Relaxed structures: AuScZn2

In AuScZn2, every Zn atom was replaced by Ga, Ag, Hg or Pb. Each began in the structure of AuScZn2, and the atoms and the lattice relaxed within its symmetry.

AuScAg2 (Fm-3m), held on the lattice of AuScZn2, relaxed in PBE (VASP):
{"group": "Fm-3m", "cell": {"a": 6.431}, "sites": [["Ag", "8c", 0.25, 0.25, 0.25], ["Au", "4a", 0, 0, 0], ["Sc", "4b", 0, 0, 0.5]]}
